Relaxed structures: VPd4Ni3Ge4

In VPd4Ni3Ge4, one Ni atom in 12 (site 3 of 3) was replaced by Li or Al. All runs used one cell of 48 atoms, in which the atoms and the lattice relaxed.

VPd4Ni3Ge4 (P-4m2), spin-polarized, relaxed in r2SCAN:
{"group": "P-4m2", "cell": {"a": 3.606, "c": 12.903}, "sites": [["Ge", "2g", 0, 0.5, 0.3818], ["Ge", "2g", 0, 0.5, 0.8644], ["Ni", "1b", 0.5, 0.5, 0], ["Ni", "1c", 0.5, 0.5, 0.5], ["Ni", "1d", 0, 0, 0.5], ["Pd", "2g", 0, 0.5, 0.1899], ["Pd", "2g", 0, 0.5, 0.6734], ["V", "1a", 0, 0, 0]]}

VPd4Ni3Ge4 (P-4m2), spin-polarized, relaxed in PBEsol:
{"group": "P-4m2", "cell": {"a": 3.572, "c": 12.874}, "sites": [["Ge", "2g", 0, 0.5, 0.3807], ["Ge", "2g", 0, 0.5, 0.8657], ["Ni", "1b", 0.5, 0.5, 0], ["Ni", "1c", 0.5, 0.5, 0.5], ["Ni", "1d", 0, 0, 0.5], ["Pd", "2g", 0, 0.5, 0.1903], ["Pd", "2g", 0, 0.5, 0.6743], ["V", "1a", 0, 0, 0]]}

Li substituting for Ni (site 3 of 3) in VPd4Ni3Ge4 (P-4m2), 1 in 12, spin-polarized, relaxed in r2SCAN:
{"group": "I-4m2", "cell": {"a": 7.215, "c": 25.834}, "sites": [["Ge", "8i", 0, 0.2484, 0.6825], ["Ge", "8i", 0, 0.2506, 0.1821], ["Ge", "8i", 0, 0.2528, 0.441], ["Ge", "8i", 0, 0.2608, 0.9391], ["Li", "2a", 0, 0, 0], ["Ni", "2b", 0, 0, 0.5], ["Ni", "4f", 0, 0.5, 0.0004], ["Ni", "8g", 0.2478, 0.2478, 0], ["Ni", "8h", 0.2494, 0.2506, 0.25], ["Pd", "8i", 0, 0.2404, 0.0855], ["Pd", "8i", 0, 0.2447, 0.587], ["Pd", "8i", 0, 0.2503, 0.844], ["Pd", "8i", 0, 0.2523, 0.3453], ["V", "2c", 0, 0.5, 0.25], ["V", "2d", 0, 0.5, 0.75], ["V", "4e", 0, 0, 0.2498]]}

Li substituting for Ni (site 3 of 3) in VPd4Ni3Ge4 (P-4m2), 1 in 12, spin-polarized, relaxed in PBEsol:
{"group": "I-4m2", "cell": {"a": 7.145, "c": 25.781}, "sites": [["Ge", "8i", 0, 0.2464, 0.6832], ["Ge", "8i", 0, 0.2485, 0.1827], ["Ge", "8i", 0, 0.2534, 0.4405], ["Ge", "8i", 0, 0.2604, 0.9386], ["Li", "2a", 0, 0, 0], ["Ni", "2b", 0, 0, 0.5], ["Ni", "4f", 0, 0.5, 0.0002], ["Ni", "8g", 0.2474, 0.2474, 0], ["Ni", "8h", 0.2497, 0.2503, 0.25], ["Pd", "8i", 0, 0.24, 0.086], ["Pd", "8i", 0, 0.2437, 0.5875], ["Pd", "8i", 0, 0.2532, 0.8442], ["Pd", "8i", 0, 0.2546, 0.3455], ["V", "2c", 0, 0.5, 0.25], ["V", "2d", 0, 0.5, 0.75], ["V", "4e", 0, 0, 0.2498]]}

Al substituting for Ni (site 3 of 3) in VPd4Ni3Ge4 (P-4m2), 1 in 12, spin-polarized, relaxed in r2SCAN:
{"group": "I-4m2", "cell": {"a": 7.244, "c": 25.832}, "sites": [["Al", "2a", 0, 0, 0], ["Ge", "8i", 0, 0.2497, 0.6827], ["Ge", "8i", 0, 0.2525, 0.1826], ["Ge", "8i", 0, 0.254, 0.4413], ["Ge", "8i", 0, 0.2732, 0.9359], ["Ni", "2b", 0, 0, 0.5], ["Ni", "4f", 0, 0.5, 0.0003], ["Ni", "8g", 0.2433, 0.2433, 0], ["Ni", "8h", 0.2488, 0.2512, 0.25], ["Pd", "8i", 0, 0.2359, 0.587], ["Pd", "8i", 0, 0.2374, 0.0849], ["Pd", "8i", 0, 0.2453, 0.8422], ["Pd", "8i", 0, 0.2529, 0.3454], ["V", "2c", 0, 0.5, 0.25], ["V", "2d", 0, 0.5, 0.75], ["V", "4e", 0, 0, 0.2503]]}

Al substituting for Ni (site 3 of 3) in VPd4Ni3Ge4 (P-4m2), 1 in 12, spin-polarized, relaxed in PBEsol:
{"group": "I-4m2", "cell": {"a": 7.174, "c": 25.764}, "sites": [["Al", "2a", 0, 0, 0], ["Ge", "8i", 0, 0.2495, 0.6834], ["Ge", "8i", 0, 0.2522, 0.1833], ["Ge", "8i", 0, 0.2549, 0.4406], ["Ge", "8i", 0, 0.2737, 0.9353], ["Ni", "2b", 0, 0, 0.5], ["Ni", "4f", 0, 0.5, 0.0002], ["Ni", "8g", 0.2432, 0.2432, 0], ["Ni", "8h", 0.2499, 0.2501, 0.25], ["Pd", "8i", 0, 0.235, 0.5875], ["Pd", "8i", 0, 0.2371, 0.0855], ["Pd", "8i", 0, 0.2462, 0.8423], ["Pd", "8i", 0, 0.2527, 0.3455], ["V", "2c", 0, 0.5, 0.25], ["V", "2d", 0, 0.5, 0.75], ["V", "4e", 0, 0, 0.2503]]}
